Relaxed structures: Hf4AuGeC2

Biaxial strain was applied to Hf4AuGeC2 in the (0001) plane. Positive strain is tensile. Indices refer to the conventional cell of the ordered crystal (P-6m2). The atoms and the rest of the lattice relaxed, so that the only stress is the imposed one.

Hf4AuGeC2 (P-6m2), relaxed in r2SCAN:
{"group": "P-6m2", "cell": {"a": 3.293, "c": 13.722}, "sites": [["Au", "1e", "2/3", "1/3", 0], ["C", "2h", "1/3", "2/3", 0.2554], ["Ge", "1b", 0, 0, 0.5], ["Hf", "2g", 0, 0, 0.1617], ["Hf", "2i", "2/3", "1/3", 0.3457]]}

Hf4AuGeC2 (P-6m2), relaxed in PBEsol:
{"group": "P-6m2", "cell": {"a": 3.259, "c": 13.707}, "sites": [["Au", "1e", "2/3", "1/3", 0], ["C", "2h", "1/3", "2/3", 0.2546], ["Ge", "1b", 0, 0, 0.5], ["Hf", "2g", 0, 0, 0.1616], ["Hf", "2i", "2/3", "1/3", 0.3451]]}

Hf4AuGeC2 (P-6m2), relaxed in r2SCAN+SOC:
{"group": "P-6m2", "cell": {"a": 3.291, "c": 13.693}, "sites": [["Au", "1e", "2/3", "1/3", 0], ["C", "2h", "1/3", "2/3", 0.255], ["Ge", "1b", 0, 0, 0.5], ["Hf", "2g", 0, 0, 0.1611], ["Hf", "2i", "2/3", "1/3", 0.3456]]}

Hf4AuGeC2 (P-6m2), relaxed in HSE06:
{"group": "P-6m2", "cell": {"a": 3.29, "c": 13.793}, "sites": [["Au", "1e", "2/3", "1/3", 0], ["C", "2h", "1/3", "2/3", 0.2555], ["Ge", "1b", 0, 0, 0.5], ["Hf", "2g", 0, 0, 0.1623], ["Hf", "2i", "2/3", "1/3", 0.3454]]}

Hf4AuGeC2 (P-6m2), -3% biaxial strain in the (0001) plane, relaxed in r2SCAN:
{"group": "P-6m2", "cell": {"a": 3.194, "c": 14.027}, "sites": [["Au", "1e", "2/3", "1/3", 0], ["C", "2h", "1/3", "2/3", 0.2547], ["Ge", "1b", 0, 0, 0.5], ["Hf", "2g", 0, 0, 0.1625], ["Hf", "2i", "2/3", "1/3", 0.3456]]}

Hf4AuGeC2 (P-6m2), -3% biaxial strain in the (0001) plane, relaxed in PBEsol:
{"group": "P-6m2", "cell": {"a": 3.161, "c": 14.022}, "sites": [["Au", "1e", "2/3", "1/3", 0], ["C", "2h", "1/3", "2/3", 0.2542], ["Ge", "1b", 0, 0, 0.5], ["Hf", "2g", 0, 0, 0.1623], ["Hf", "2i", "2/3", "1/3", 0.3452]]}

Hf4AuGeC2 (P-6m2), -3% biaxial strain in the (0001) plane, relaxed in r2SCAN+SOC:
{"group": "P-6m2", "cell": {"a": 3.192, "c": 13.999}, "sites": [["Au", "1e", "2/3", "1/3", 0], ["C", "2h", "1/3", "2/3", 0.2544], ["Ge", "1b", 0, 0, 0.5], ["Hf", "2g", 0, 0, 0.162], ["Hf", "2i", "2/3", "1/3", 0.3454]]}

Hf4AuGeC2 (P-6m2), -3% biaxial strain in the (0001) plane, relaxed in HSE06:
{"group": "P-6m2", "cell": {"a": 3.191, "c": 14.092}, "sites": [["Au", "1e", "2/3", "1/3", 0], ["C", "2h", "1/3", "2/3", 0.2552], ["Ge", "1b", 0, 0, 0.5], ["Hf", "2g", 0, 0, 0.1636], ["Hf", "2i", "2/3", "1/3", 0.3455]]}

Hf4AuGeC2 (P-6m2), -1.5% biaxial strain in the (0001) plane, relaxed in r2SCAN:
{"group": "P-6m2", "cell": {"a": 3.244, "c": 13.866}, "sites": [["Au", "1e", "2/3", "1/3", 0], ["C", "2h", "1/3", "2/3", 0.255], ["Ge", "1b", 0, 0, 0.5], ["Hf", "2g", 0, 0, 0.1621], ["Hf", "2i", "2/3", "1/3", 0.3456]]}

Hf4AuGeC2 (P-6m2), -1.5% biaxial strain in the (0001) plane, relaxed in PBEsol:
{"group": "P-6m2", "cell": {"a": 3.21, "c": 13.854}, "sites": [["Au", "1e", "2/3", "1/3", 0], ["C", "2h", "1/3", "2/3", 0.2543], ["Ge", "1b", 0, 0, 0.5], ["Hf", "2g", 0, 0, 0.1619], ["Hf", "2i", "2/3", "1/3", 0.345]]}

Hf4AuGeC2 (P-6m2), -1.5% biaxial strain in the (0001) plane, relaxed in r2SCAN+SOC:
{"group": "P-6m2", "cell": {"a": 3.241, "c": 13.841}, "sites": [["Au", "1e", "2/3", "1/3", 0], ["C", "2h", "1/3", "2/3", 0.2547], ["Ge", "1b", 0, 0, 0.5], ["Hf", "2g", 0, 0, 0.1616], ["Hf", "2i", "2/3", "1/3", 0.3454]]}

Hf4AuGeC2 (P-6m2), -1.5% biaxial strain in the (0001) plane, relaxed in HSE06:
{"group": "P-6m2", "cell": {"a": 3.241, "c": 13.949}, "sites": [["Au", "1e", "2/3", "1/3", 0], ["C", "2h", "1/3", "2/3", 0.2555], ["Ge", "1b", 0, 0, 0.5], ["Hf", "2g", 0, 0, 0.1633], ["Hf", "2i", "2/3", "1/3", 0.3455]]}

Hf4AuGeC2 (P-6m2), +1.5% biaxial strain in the (0001) plane, relaxed in r2SCAN:
{"group": "P-6m2", "cell": {"a": 3.342, "c": 13.58}, "sites": [["Au", "1e", "2/3", "1/3", 0], ["C", "2h", "1/3", "2/3", 0.2557], ["Ge", "1b", 0, 0, 0.5], ["Hf", "2g", 0, 0, 0.1613], ["Hf", "2i", "2/3", "1/3", 0.3459]]}

Hf4AuGeC2 (P-6m2), +1.5% biaxial strain in the (0001) plane, relaxed in PBEsol:
{"group": "P-6m2", "cell": {"a": 3.308, "c": 13.566}, "sites": [["Au", "1e", "2/3", "1/3", 0], ["C", "2h", "1/3", "2/3", 0.2548], ["Ge", "1b", 0, 0, 0.5], ["Hf", "2g", 0, 0, 0.1613], ["Hf", "2i", "2/3", "1/3", 0.3452]]}

Hf4AuGeC2 (P-6m2), +1.5% biaxial strain in the (0001) plane, relaxed in r2SCAN+SOC:
{"group": "P-6m2", "cell": {"a": 3.34, "c": 13.544}, "sites": [["Au", "1e", "2/3", "1/3", 0], ["C", "2h", "1/3", "2/3", 0.2553], ["Ge", "1b", 0, 0, 0.5], ["Hf", "2g", 0, 0, 0.1605], ["Hf", "2i", "2/3", "1/3", 0.3457]]}

Hf4AuGeC2 (P-6m2), +1.5% biaxial strain in the (0001) plane, relaxed in HSE06:
{"group": "P-6m2", "cell": {"a": 3.339, "c": 13.65}, "sites": [["Au", "1e", "2/3", "1/3", 0], ["C", "2h", "1/3", "2/3", 0.2556], ["Ge", "1b", 0, 0, 0.5], ["Hf", "2g", 0, 0, 0.1617], ["Hf", "2i", "2/3", "1/3", 0.3454]]}

Hf4AuGeC2 (P-6m2), +3% biaxial strain in the (0001) plane, relaxed in r2SCAN:
{"group": "P-6m2", "cell": {"a": 3.392, "c": 13.419}, "sites": [["Au", "1e", "2/3", "1/3", 0], ["C", "2h", "1/3", "2/3", 0.2558], ["Ge", "1b", 0, 0, 0.5], ["Hf", "2g", 0, 0, 0.1605], ["Hf", "2i", "2/3", "1/3", 0.3462]]}

Hf4AuGeC2 (P-6m2), +3% biaxial strain in the (0001) plane, relaxed in PBEsol:
{"group": "P-6m2", "cell": {"a": 3.357, "c": 13.416}, "sites": [["Au", "1e", "2/3", "1/3", 0], ["C", "2h", "1/3", "2/3", 0.2549], ["Ge", "1b", 0, 0, 0.5], ["Hf", "2g", 0, 0, 0.1608], ["Hf", "2i", "2/3", "1/3", 0.3453]]}

Hf4AuGeC2 (P-6m2), +3% biaxial strain in the (0001) plane, relaxed in r2SCAN+SOC:
{"group": "P-6m2", "cell": {"a": 3.389, "c": 13.383}, "sites": [["Au", "1e", "2/3", "1/3", 0], ["C", "2h", "1/3", "2/3", 0.2554], ["Ge", "1b", 0, 0, 0.5], ["Hf", "2g", 0, 0, 0.1596], ["Hf", "2i", "2/3", "1/3", 0.346]]}

Hf4AuGeC2 (P-6m2), +3% biaxial strain in the (0001) plane, relaxed in HSE06:
{"group": "P-6m2", "cell": {"a": 3.389, "c": 13.512}, "sites": [["Au", "1e", "2/3", "1/3", 0], ["C", "2h", "1/3", "2/3", 0.2559], ["Ge", "1b", 0, 0, 0.5], ["Hf", "2g", 0, 0, 0.1613], ["Hf", "2i", "2/3", "1/3", 0.3455]]}

Hf4AuGeC2 (P-6m2), +3% biaxial strain in the (0001) plane, other dimensions held, relaxed in r2SCAN:
{"group": "P-6m2", "cell": {"a": 3.392, "c": 13.723}, "sites": [["Au", "1e", "2/3", "1/3", 0], ["C", "2h", "1/3", "2/3", 0.2557], ["Ge", "1b", 0, 0, 0.5], ["Hf", "2g", 0, 0, 0.1619], ["Hf", "2i", "2/3", "1/3", 0.3449]]}

Hf4AuGeC2 (P-6m2), +3% biaxial strain in the (0001) plane, other dimensions held, relaxed in PBEsol:
{"group": "P-6m2", "cell": {"a": 3.357, "c": 13.707}, "sites": [["Au", "1e", "2/3", "1/3", 0], ["C", "2h", "1/3", "2/3", 0.2548], ["Ge", "1b", 0, 0, 0.5], ["Hf", "2g", 0, 0, 0.1619], ["Hf", "2i", "2/3", "1/3", 0.344]]}

Hf4AuGeC2 (P-6m2), +3% biaxial strain in the (0001) plane, other dimensions held, relaxed in r2SCAN+SOC:
{"group": "P-6m2", "cell": {"a": 3.389, "c": 13.694}, "sites": [["Au", "1e", "2/3", "1/3", 0], ["C", "2h", "1/3", "2/3", 0.2553], ["Ge", "1b", 0, 0, 0.5], ["Hf", "2g", 0, 0, 0.161], ["Hf", "2i", "2/3", "1/3", 0.3446]]}

Hf4AuGeC2 (P-6m2), +3% biaxial strain in the (0001) plane, other dimensions held, relaxed in HSE06:
{"group": "P-6m2", "cell": {"a": 3.389, "c": 13.793}, "sites": [["Au", "1e", "2/3", "1/3", 0], ["C", "2h", "1/3", "2/3", 0.2557], ["Ge", "1b", 0, 0, 0.5], ["Hf", "2g", 0, 0, 0.1624], ["Hf", "2i", "2/3", "1/3", 0.3444]]}
